Computed properties of AuAgPd2In2 (P-6m2)

AuAgPd2In2 was modelled from AuAgCu2In2 (P-6m2; itself made from Cu2In by substitution) by replacing Cu by Pd.

How was it computed?
PBE: plane-wave DFT (VASP), gave the structure
PET-OMat-S: machine-learned potential, relaxed for itself

Computing times, on virtual CPUs of a shared server
Method | k-points | One run
PBE (VASP) | 9×9×7 | 83 s on 1 CPU
PET-OMat-S | n/a | under 1 s on 1 CPU
One run is the wall time to compute the 6-atom cell from scratch, at fixed geometry with those k-points, plus any analysis of its bands, orbitals and charges, which differs between methods.

A machine-learned potential finds that this structure, once disturbed, distorts and gains at least 41 meV per atom. The density of states is a broadened average over interpolated bands, and can be 20% or more from the value at the Fermi level itself. In a related crystal, the density of states at E_F still moved on a denser k-mesh.

Where are the atoms?
data_AuAgPd2In2
_symmetry_space_group_name_H-M 'P-6m2'
_symmetry_Int_Tables_number 187
_cell_length_a 4.665
_cell_length_b 4.665
_cell_length_c 5.81
_cell_angle_alpha 90
_cell_angle_beta 90
_cell_angle_gamma 120
loop_
_atom_site_label
_atom_site_fract_x
_atom_site_fract_y
_atom_site_fract_z
Pd1 0 0 0.2524
Ag1 0.3333 0.6667 0.5
In1 0.6667 0.3333 0.5
In2 0.3333 0.6667 0
Au1 0.6667 0.3333 0

What is known of its stability?
At 0 K, PET-OMat-S finds it unstable, with imaginary vibration at the zone centre (down to 45i cm⁻¹).

What does the calculation predict?
Property | PBE | PET-OMat-S
Formation energy (eV/atom) | −0.255 | −0.264
Volume per atom (Å³) | 18.25 | 18.33
Bulk modulus (GPa) | n/a | 102
Density of states at E_F (states/eV per atom) | 0.37 | n/a

It has no band gap in PBE.